Relaxed structures: Hf3Ta2NbC6

In Hf3Ta2NbC6, one Hf atom in 9 (site 2 of 2) was replaced by Sc, Ti or Pb. All runs used one cell of 36 atoms, in which the atoms and the lattice relaxed.

Hf3Ta2NbC6 (P-3m1), relaxed in vdW-DF2 (VASP):
{"group": "P-3m1", "cell": {"a": 3.274, "c": 16.101}, "sites": [["C", "2c", 0, 0, 0.2533], ["C", "2d", "1/3", "2/3", 0.4137], ["C", "2d", "1/3", "2/3", 0.9185], ["Hf", "1b", 0, 0, 0.5], ["Hf", "2d", "1/3", "2/3", 0.1661], ["Nb", "1a", 0, 0, 0], ["Ta", "2d", "1/3", "2/3", 0.6665]]}

Hf3Ta2NbC6 (P-3m1), relaxed in HSE06 (our DFT code):
{"group": "P-3m1", "cell": {"a": 3.204, "c": 15.76}, "sites": [["C", "2c", 0, 0, 0.2536], ["C", "2d", "1/3", "2/3", 0.4132], ["C", "2d", "1/3", "2/3", 0.9194], ["Hf", "1b", 0, 0, 0.5], ["Hf", "2d", "1/3", "2/3", 0.1661], ["Nb", "1a", 0, 0, 0], ["Ta", "2d", "1/3", "2/3", 0.6666]]}

Sc substituting for Hf (site 2 of 2) in Hf3Ta2NbC6 (P-3m1), 1 in 9, relaxed in r2SCAN (our DFT code):
{"group": "P-31m", "cell": {"a": 5.56, "c": 15.799}, "sites": [["C", "2e", 0, 0, 0.2534], ["C", "4h", "1/3", "2/3", 0.2535], ["C", "6k", 0, 0.3331, 0.0814], ["C", "6k", 0, 0.3349, 0.5872], ["Hf", "2d", "1/3", "2/3", 0.5], ["Hf", "6k", 0, 0.3334, 0.8337], ["Nb", "1a", 0, 0, 0], ["Nb", "2c", "1/3", "2/3", 0], ["Sc", "1b", 0, 0, 0.5], ["Ta", "6k", 0, 0.3315, 0.3339]]}

Sc substituting for Hf (site 2 of 2) in Hf3Ta2NbC6 (P-3m1), 1 in 9, relaxed in PBEsol (our DFT code):
{"group": "P-31m", "cell": {"a": 5.523, "c": 15.701}, "sites": [["C", "2e", 0, 0, 0.2532], ["C", "4h", "1/3", "2/3", 0.2534], ["C", "6k", 0, 0.3331, 0.0811], ["C", "6k", 0, 0.3343, 0.5869], ["Hf", "2d", "1/3", "2/3", 0.5], ["Hf", "6k", 0, 0.3334, 0.8337], ["Nb", "1a", 0, 0, 0], ["Nb", "2c", "1/3", "2/3", 0], ["Sc", "1b", 0, 0, 0.5], ["Ta", "6k", 0, 0.3316, 0.3338]]}

Sc substituting for Hf (site 2 of 2) in Hf3Ta2NbC6 (P-3m1), 1 in 9, relaxed in vdW-DF2 (VASP):
{"group": "P-31m", "cell": {"a": 5.667, "c": 16.105}, "sites": [["C", "2e", 0, 0, 0.2532], ["C", "4h", "1/3", "2/3", 0.2533], ["C", "6k", 0, 0.3331, 0.0816], ["C", "6k", 0, 0.3347, 0.5869], ["Hf", "2d", "1/3", "2/3", 0.5], ["Hf", "6k", 0, 0.3335, 0.8339], ["Nb", "1a", 0, 0, 0], ["Nb", "2c", "1/3", "2/3", 0], ["Sc", "1b", 0, 0, 0.5], ["Ta", "6k", 0, 0.3313, 0.334]]}

Sc substituting for Hf (site 2 of 2) in Hf3Ta2NbC6 (P-3m1), 1 in 9, relaxed in HSE06 (our DFT code):
{"group": "P-31m", "cell": {"a": 5.546, "c": 15.765}, "sites": [["C", "2e", 0, 0, 0.2535], ["C", "4h", "1/3", "2/3", 0.2535], ["C", "6k", 0, 0.3331, 0.0807], ["C", "6k", 0, 0.3344, 0.5873], ["Hf", "2d", "1/3", "2/3", 0.5], ["Hf", "6k", 0, 0.3334, 0.8339], ["Nb", "1a", 0, 0, 0], ["Nb", "2c", "1/3", "2/3", 0], ["Sc", "1b", 0, 0, 0.5], ["Ta", "6k", 0, 0.3316, 0.3339]]}

Ti substituting for Hf (site 2 of 2) in Hf3Ta2NbC6 (P-3m1), 1 in 9, relaxed in r2SCAN (our DFT code):
{"group": "P-31m", "cell": {"a": 5.545, "c": 15.743}, "sites": [["C", "2e", 0, 0, 0.2552], ["C", "4h", "1/3", "2/3", 0.2547], ["C", "6k", 0, 0.3287, 0.5846], ["C", "6k", 0, 0.3334, 0.0818], ["Hf", "2d", "1/3", "2/3", 0.5], ["Hf", "6k", 0, 0.3336, 0.8328], ["Nb", "1a", 0, 0, 0], ["Nb", "2c", "1/3", "2/3", 0], ["Ta", "6k", 0, 0.3323, 0.3355], ["Ti", "1b", 0, 0, 0.5]]}

Ti substituting for Hf (site 2 of 2) in Hf3Ta2NbC6 (P-3m1), 1 in 9, relaxed in PBEsol (our DFT code):
{"group": "P-31m", "cell": {"a": 5.51, "c": 15.644}, "sites": [["C", "2e", 0, 0, 0.255], ["C", "4h", "1/3", "2/3", 0.2546], ["C", "6k", 0, 0.3282, 0.5843], ["C", "6k", 0, 0.3334, 0.0816], ["Hf", "2d", "1/3", "2/3", 0.5], ["Hf", "6k", 0, 0.3334, 0.8327], ["Nb", "1a", 0, 0, 0], ["Nb", "2c", "1/3", "2/3", 0], ["Ta", "6k", 0, 0.3326, 0.3355], ["Ti", "1b", 0, 0, 0.5]]}

Ti substituting for Hf (site 2 of 2) in Hf3Ta2NbC6 (P-3m1), 1 in 9, relaxed in vdW-DF2 (VASP):
{"group": "P-31m", "cell": {"a": 5.654, "c": 16.05}, "sites": [["C", "2e", 0, 0, 0.255], ["C", "4h", "1/3", "2/3", 0.2543], ["C", "6k", 0, 0.3292, 0.5846], ["C", "6k", 0, 0.3333, 0.082], ["Hf", "2d", "1/3", "2/3", 0.5], ["Hf", "6k", 0, 0.3337, 0.8331], ["Nb", "1a", 0, 0, 0], ["Nb", "2c", "1/3", "2/3", 0], ["Ta", "6k", 0, 0.332, 0.3355], ["Ti", "1b", 0, 0, 0.5]]}

Ti substituting for Hf (site 2 of 2) in Hf3Ta2NbC6 (P-3m1), 1 in 9, relaxed in HSE06 (our DFT code):
{"group": "P-31m", "cell": {"a": 5.531, "c": 15.704}, "sites": [["C", "2e", 0, 0, 0.2553], ["C", "4h", "1/3", "2/3", 0.2548], ["C", "6k", 0, 0.3276, 0.5845], ["C", "6k", 0, 0.3334, 0.0811], ["Hf", "2d", "1/3", "2/3", 0.5], ["Hf", "6k", 0, 0.3335, 0.833], ["Nb", "1a", 0, 0, 0], ["Nb", "2c", "1/3", "2/3", 0], ["Ta", "6k", 0, 0.3324, 0.3354], ["Ti", "1b", 0, 0, 0.5]]}

Pb substituting for Hf (site 2 of 2) in Hf3Ta2NbC6 (P-3m1), 1 in 9, relaxed in r2SCAN (our DFT code):
{"group": "P-31m", "cell": {"a": 5.581, "c": 15.976}, "sites": [["C", "2e", 0, 0, 0.2507], ["C", "4h", "1/3", "2/3", 0.2501], ["C", "6k", 0, 0.3328, 0.0798], ["C", "6k", 0, 0.347, 0.592], ["Hf", "2d", "1/3", "2/3", 0.5], ["Hf", "6k", 0, 0.3343, 0.8357], ["Nb", "1a", 0, 0, 0], ["Nb", "2c", "1/3", "2/3", 0], ["Pb", "1b", 0, 0, 0.5], ["Ta", "6k", 0, 0.3333, 0.3278]]}

Pb substituting for Hf (site 2 of 2) in Hf3Ta2NbC6 (P-3m1), 1 in 9, relaxed in PBEsol (our DFT code):
{"group": "P-31m", "cell": {"a": 5.545, "c": 15.868}, "sites": [["C", "2e", 0, 0, 0.2503], ["C", "4h", "1/3", "2/3", 0.2499], ["C", "6k", 0, 0.3328, 0.0796], ["C", "6k", 0, 0.346, 0.5918], ["Hf", "2d", "1/3", "2/3", 0.5], ["Hf", "6k", 0, 0.3342, 0.8357], ["Nb", "1a", 0, 0, 0], ["Nb", "2c", "1/3", "2/3", 0], ["Pb", "1b", 0, 0, 0.5], ["Ta", "6k", 0, 0.333, 0.3278]]}

Pb substituting for Hf (site 2 of 2) in Hf3Ta2NbC6 (P-3m1), 1 in 9, relaxed in vdW-DF2 (VASP):
{"group": "P-31m", "cell": {"a": 5.701, "c": 16.33}, "sites": [["C", "2e", 0, 0, 0.2496], ["C", "4h", "1/3", "2/3", 0.2489], ["C", "6k", 0, 0.3326, 0.0799], ["C", "6k", 0, 0.3535, 0.5938], ["Hf", "2d", "1/3", "2/3", 0.5], ["Hf", "6k", 0, 0.3345, 0.8368], ["Nb", "1a", 0, 0, 0], ["Nb", "2c", "1/3", "2/3", 0], ["Pb", "1b", 0, 0, 0.5], ["Ta", "6k", 0, 0.3328, 0.3272]]}

Pb substituting for Hf (site 2 of 2) in Hf3Ta2NbC6 (P-3m1), 1 in 9, relaxed in HSE06 (our DFT code):
{"group": "P-31m", "cell": {"a": 5.564, "c": 15.929}, "sites": [["C", "2e", 0, 0, 0.2509], ["C", "4h", "1/3", "2/3", 0.2503], ["C", "6k", 0, 0.3329, 0.0791], ["C", "6k", 0, 0.3447, 0.5917], ["Hf", "2d", "1/3", "2/3", 0.5], ["Hf", "6k", 0, 0.3343, 0.8357], ["Nb", "1a", 0, 0, 0], ["Nb", "2c", "1/3", "2/3", 0], ["Pb", "1b", 0, 0, 0.5], ["Ta", "6k", 0, 0.3335, 0.328]]}
